Relaxed structures: WPt2

In WPt2, one W atom in 9 was replaced by Na or Mg. All runs used one cell of 27 atoms, in which the atoms and the lattice relaxed.

WPt2 (Immm), relaxed in r2SCAN+D3(BJ):
{"group": "Immm", "cell": {"a": 2.759, "b": 3.944, "c": 8.263}, "sites": [["Pt", "4i", 0, 0, 0.3368], ["W", "2a", 0, 0, 0]]}

Na substituting for W in WPt2 (Immm), 1 in 9, relaxed in r2SCAN:
{"group": "Immm", "cell": {"a": 8.299, "b": 8.357, "c": 11.859}, "sites": [["Na", "2a", 0, 0, 0], ["Pt", "4g", 0, 0.3402, 0], ["Pt", "8l", 0, 0.3365, 0.3308], ["Pt", "8n", 0.1671, 0.164, 0.5], ["Pt", "16o", 0.1686, 0.1639, 0.1671], ["W", "4e", 0.1553, 0.5, 0.5], ["W", "4i", 0, 0, 0.3282], ["W", "8m", 0.1674, 0.5, 0.1652]]}

Na substituting for W in WPt2 (Immm), 1 in 9, relaxed in PBEsol:
{"group": "Immm", "cell": {"a": 8.269, "b": 8.317, "c": 11.8}, "sites": [["Na", "2a", 0, 0, 0], ["Pt", "4g", 0, 0.3402, 0], ["Pt", "8l", 0, 0.3364, 0.3312], ["Pt", "8n", 0.1672, 0.1641, 0.5], ["Pt", "16o", 0.1685, 0.1642, 0.1674], ["W", "4e", 0.1564, 0.5, 0.5], ["W", "4i", 0, 0, 0.3287], ["W", "8m", 0.1671, 0.5, 0.1653]]}

Na substituting for W in WPt2 (Immm), 1 in 9, relaxed in r2SCAN+D3(BJ):
{"group": "Immm", "cell": {"a": 8.264, "b": 8.32, "c": 11.809}, "sites": [["Na", "2a", 0, 0, 0], ["Pt", "4g", 0, 0.3399, 0], ["Pt", "8l", 0, 0.3364, 0.3308], ["Pt", "8n", 0.167, 0.1641, 0.5], ["Pt", "16o", 0.1684, 0.1639, 0.1669], ["W", "4e", 0.156, 0.5, 0.5], ["W", "4i", 0, 0, 0.3284], ["W", "8m", 0.1673, 0.5, 0.1653]]}

Na substituting for W in WPt2 (Immm), 1 in 9, relaxed in HSE06:
{"group": "Immm", "cell": {"a": 8.271, "b": 8.327, "c": 11.825}, "sites": [["Na", "2a", 0, 0, 0], ["Pt", "4g", 0, 0.3405, 0], ["Pt", "8l", 0, 0.3368, 0.3309], ["Pt", "8n", 0.1672, 0.1639, 0.5], ["Pt", "16o", 0.1686, 0.1639, 0.1671], ["W", "4e", 0.1552, 0.5, 0.5], ["W", "4i", 0, 0, 0.328], ["W", "8m", 0.1677, 0.5, 0.165]]}

Mg substituting for W in WPt2 (Immm), 1 in 9, relaxed in r2SCAN:
{"group": "Immm", "cell": {"a": 8.319, "b": 8.353, "c": 11.818}, "sites": [["Mg", "2a", 0, 0, 0], ["Pt", "4g", 0, 0.34, 0], ["Pt", "8l", 0, 0.3365, 0.3306], ["Pt", "8n", 0.1663, 0.1635, 0.5], ["Pt", "16o", 0.1682, 0.1634, 0.166], ["W", "4e", 0.1548, 0.5, 0.5], ["W", "4i", 0, 0, 0.3284], ["W", "8m", 0.1677, 0.5, 0.1653]]}

Mg substituting for W in WPt2 (Immm), 1 in 9, relaxed in PBEsol:
{"group": "Immm", "cell": {"a": 8.285, "b": 8.311, "c": 11.769}, "sites": [["Mg", "2a", 0, 0, 0], ["Pt", "4g", 0, 0.3398, 0], ["Pt", "8l", 0, 0.3363, 0.331], ["Pt", "8n", 0.1665, 0.1637, 0.5], ["Pt", "16o", 0.1682, 0.1637, 0.1664], ["W", "4e", 0.1557, 0.5, 0.5], ["W", "4i", 0, 0, 0.3288], ["W", "8m", 0.1674, 0.5, 0.1655]]}

Mg substituting for W in WPt2 (Immm), 1 in 9, relaxed in r2SCAN+D3(BJ):
{"group": "Immm", "cell": {"a": 8.282, "b": 8.316, "c": 11.772}, "sites": [["Mg", "2a", 0, 0, 0], ["Pt", "4g", 0, 0.3396, 0], ["Pt", "8l", 0, 0.3363, 0.3306], ["Pt", "8n", 0.1663, 0.1636, 0.5], ["Pt", "16o", 0.1681, 0.1635, 0.1658], ["W", "4e", 0.1553, 0.5, 0.5], ["W", "4i", 0, 0, 0.3285], ["W", "8m", 0.1676, 0.5, 0.1654]]}

Mg substituting for W in WPt2 (Immm), 1 in 9, relaxed in HSE06:
{"group": "Immm", "cell": {"a": 8.292, "b": 8.321, "c": 11.786}, "sites": [["Mg", "2a", 0, 0, 0], ["Pt", "4g", 0, 0.3404, 0], ["Pt", "8l", 0, 0.3368, 0.3308], ["Pt", "8n", 0.1664, 0.1634, 0.5], ["Pt", "16o", 0.1684, 0.1634, 0.166], ["W", "4e", 0.1547, 0.5, 0.5], ["W", "4i", 0, 0, 0.328], ["W", "8m", 0.1682, 0.5, 0.1651]]}
